Relaxed structures: CuInO2

In CuInO2, one In atom in 7 was replaced by Na, P or Ir. All runs used one cell of 28 atoms, in which the atoms and the lattice relaxed.

Na substituting for In in CuInO2 (R-3m), 1 in 7, relaxed in r2SCAN (VASP):
{"group": "R-3", "cell": {"a": 8.733, "c": 17.47}, "sites": [["Cu", "3b", 0, 0, 0.5], ["Cu", "18f", 0.0592, 0.7971, 0.1668], ["In", "18f", 0.0496, 0.8086, 0.6679], ["Na", "3a", 0, 0, 0], ["O", "6c", 0, 0, 0.3943], ["O", "18f", 0.0491, 0.8098, 0.2704], ["O", "18f", 0.0538, 0.7954, 0.0643]]}

Na substituting for In in CuInO2 (R-3m), 1 in 7, relaxed in PBEsol (VASP):
{"group": "R-3", "cell": {"a": 8.741, "c": 17.391}, "sites": [["Cu", "3b", 0, 0, 0.5], ["Cu", "18f", 0.0612, 0.795, 0.1666], ["In", "18f", 0.0491, 0.8088, 0.6683], ["Na", "3a", 0, 0, 0], ["O", "6c", 0, 0, 0.3942], ["O", "18f", 0.0491, 0.8093, 0.2701], ["O", "18f", 0.0544, 0.7951, 0.0641]]}

P substituting for In in CuInO2 (R-3m), 1 in 7, relaxed in r2SCAN (VASP):
28
Lattice="4.986 -0.966 -5.7926 1.6513 -4.7489 5.7699 -3.3624 -3.8832 -5.8224" pbc="T T T"
O 1.747 -5.157 -9.732
O 1.785 -6.637 -7.759
O 0.002 -3.985 -7.719
O 3.237 -3.592 -7.522
Cu 1.823 -6.643 -5.867
Cu 0.144 -3.836 -5.887
Cu 3.259 -3.684 -5.723
O 0.24 -3.683 -4.102
O 1.655 -6.773 -4.038
O 3.305 -3.84 -3.886
P -2.085 -5.017 -3.045
In -0.041 -7.68 -2.901
In 3.27 -7.651 -2.862
In 4.888 -4.862 -2.86
In 1.526 -4.816 -2.906
In -0.103 -1.997 -2.894
In 3.167 -1.956 -2.913
O 0.14 -5.951 -1.797
O 3.224 -5.704 -1.827
O 1.594 -2.87 -1.773
Cu 0.016 -5.854 -0.006
Cu 3.214 -5.713 0.005
Cu 1.493 -2.665 0.04
Cu 0.072 -0.182 -0.006
O -0.092 -5.734 1.81
O 3.228 -5.64 1.836
O 1.448 -2.572 1.913
O 1.619 -4.725 3.923

P substituting for In in CuInO2 (R-3m), 1 in 7, relaxed in PBEsol (VASP):
28
Lattice="4.9677 -0.9632 -5.7704 1.6471 -4.7475 5.7515 -3.3314 -3.8539 -5.7871" pbc="T T T"
O 1.781 -5.099 -9.68
O 1.821 -6.588 -7.698
O 0.012 -3.933 -7.665
O 3.226 -3.661 -7.508
Cu 1.834 -6.59 -5.828
Cu 0.15 -3.801 -5.842
Cu 3.236 -3.682 -5.711
O 0.164 -3.72 -4.056
O 1.654 -6.74 -4.014
O 3.289 -3.825 -3.881
P -1.996 -4.954 -2.995
In -0.03 -7.653 -2.883
In 3.277 -7.633 -2.862
In 1.533 -4.799 -2.883
In 4.886 -4.834 -2.851
In -0.089 -1.987 -2.871
In 3.184 -1.943 -2.893
O 0.067 -5.888 -1.797
O 3.226 -5.698 -1.814
O 1.603 -2.863 -1.756
Cu 0.022 -5.841 -0.006
Cu 3.213 -5.74 0.007
Cu 1.501 -2.641 0.047
Cu 0.083 -0.185 0.006
O -0.065 -5.719 1.803
O 3.226 -5.655 1.828
O 1.47 -2.562 1.905
O 1.615 -4.734 3.927

Ir substituting for In in CuInO2 (R-3m), 1 in 7, relaxed in r2SCAN (VASP):
{"group": "R-3", "cell": {"a": 8.718, "c": 17.284}, "sites": [["Cu", "3b", 0, 0, 0.5], ["Cu", "18f", 0.0438, 0.8207, 0.1653], ["In", "18f", 0.0489, 0.8091, 0.6663], ["Ir", "3a", 0, 0, 0], ["O", "6c", 0, 0, 0.3946], ["O", "18f", 0.045, 0.818, 0.0589], ["O", "18f", 0.0493, 0.8117, 0.2715]]}

Ir substituting for In in CuInO2 (R-3m), 1 in 7, relaxed in PBEsol (VASP):
{"group": "R-3", "cell": {"a": 8.719, "c": 17.187}, "sites": [["Cu", "3b", 0, 0, 0.5], ["Cu", "18f", 0.0435, 0.8226, 0.165], ["In", "18f", 0.0489, 0.8092, 0.6664], ["Ir", "3a", 0, 0, 0], ["O", "6c", 0, 0, 0.3948], ["O", "18f", 0.0446, 0.8204, 0.0585], ["O", "18f", 0.0497, 0.8121, 0.2711]]}
